Relaxed structures: LiOs2AgO6

In LiOs2AgO6, one O atom in 24 (next to 1 Li and 2 Os) was replaced by B or C. All runs used one cell of 40 atoms, in which the atoms and the lattice relaxed.

B substituting for O (next to 1 Li and 2 Os) in LiOs2AgO6 (R32), 1 in 24, relaxed in PBEsol (VASP):
40
Lattice="-0.0993 6.1031 4.3566 -5.223 3.1512 -4.3754 -5.2938 -3.0777 4.514" pbc="T T T"
Li -5.141 3.148 -4.187
Ag -7.823 1.738 -1.908
Os -5.262 3.144 -1.079
O -4.117 1.783 -0.125
B -6.783 2.552 -0.035
O -4.61 4.643 -0.041
O -1.975 -0.008 0.077
O -1.615 2.836 0.098
Li -2.574 4.611 0.338
Li -8.038 4.978 0.567
Os -5.276 6.186 1.007
Os -2.666 1.538 1.144
Os -7.928 1.609 1.26
Ag -5.479 2.978 1.818
O -9.191 0.2 1.871
O -6.398 4.967 2.136
O -5.804 7.616 2.143
O -3.817 0.407 2.242
O -1.158 1.162 2.245
O -3.29 3.098 2.173
O -3.774 5.793 2.188
O -5.746 -1.528 2.316
O -8.419 3.132 2.3
O -8.967 5.891 2.274
Ag -7.89 -1.449 2.369
O -6.507 1.116 2.451
Os -2.723 4.615 3.311
Os -5.324 0.024 3.431
Os -7.925 4.655 3.397
Li -5.286 6.124 4.063
O -1.691 3.274 4.318
O -6.93 3.306 4.428
O -9.533 4.331 4.435
O -4.297 4.345 4.448
O -4.292 -1.228 4.477
O -4.699 1.554 4.501
O -7.252 6.103 4.482
Os -5.353 3.101 5.544
Ag -5.377 0.008 6.67
O -6.474 1.906 6.651

C substituting for O (next to 1 Li and 2 Os) in LiOs2AgO6 (R32), 1 in 24, relaxed in PBEsol (VASP):
40
Lattice="-0.0742 6.1037 4.3612 -5.2488 3.1161 -4.3612 -5.301 -3.0605 4.4625" pbc="T T T"
Li -5.177 3.09 -3.899
Ag -2.649 1.601 -2.181
O -3.718 3.452 -2.181
O -6.354 4.311 -2.139
Ag -7.862 1.641 -2.001
Os -5.333 3.126 -0.978
O -4.244 1.728 0.01
O -1.634 2.785 0.03
O -4.658 4.655 0.026
O -2.005 -0.008 0.083
C -6.775 2.626 0.051
Os -2.668 1.538 1.127
Os -7.929 1.628 1.079
Os -5.287 6.174 1.094
Ag -5.378 3.074 2.103
O -5.767 7.699 2.141
O -8.445 3.104 2.24
O -3.187 3.063 2.222
Ag -0.065 3.101 2.181
O -6.409 5.007 2.193
O -1.159 4.995 2.181
O -3.766 5.794 2.232
O -3.771 0.383 2.269
O -6.424 1.173 2.322
Os -7.96 4.629 3.335
Os -2.688 4.617 3.306
Os -5.342 -0.005 3.369
Li -7.976 1.474 4.001
O -4.342 -1.309 4.436
Li -2.803 1.722 4.412
O -6.953 3.282 4.379
O -1.665 3.283 4.36
O -4.302 4.318 4.412
O -9.557 4.357 4.432
Li -5.325 6.09 4.412
O -4.725 1.517 4.464
O -7.337 6.089 4.453
Os -5.368 3.07 5.517
O -3.773 2.725 6.602
O -5.849 4.592 6.591
